Relaxed structures: WReS4

Hydrostatic pressure was applied to WReS4. The atoms and the lattice relaxed at each pressure.

WReS4 (P-6m2), at 1.5 GPa, spin-polarized, relaxed in rev-vdW-DF2 (VASP):
{"group": "P-6m2", "cell": {"a": 3.152, "c": 12.023}, "sites": [["Re", "1d", "1/3", "2/3", 0.5], ["S", "2h", "1/3", "2/3", 0.1317], ["S", "2i", "2/3", "1/3", 0.3694], ["W", "1e", "2/3", "1/3", 0]]}

WReS4 (P-6m2), at 3 GPa, spin-polarized, relaxed in rev-vdW-DF2 (VASP):
{"group": "P-6m2", "cell": {"a": 3.132, "c": 11.884}, "sites": [["Re", "1d", "1/3", "2/3", 0.5], ["S", "2h", "1/3", "2/3", 0.1336], ["S", "2i", "2/3", "1/3", 0.3669], ["W", "1e", "2/3", "1/3", 0]]}

WReS4 (P-6m2), at 4.5 GPa, spin-polarized, relaxed in rev-vdW-DF2 (VASP):
{"group": "P-6m2", "cell": {"a": 3.117, "c": 11.769}, "sites": [["Re", "1d", "1/3", "2/3", 0.5], ["S", "2h", "1/3", "2/3", 0.1352], ["S", "2i", "2/3", "1/3", 0.365], ["W", "1e", "2/3", "1/3", 0]]}
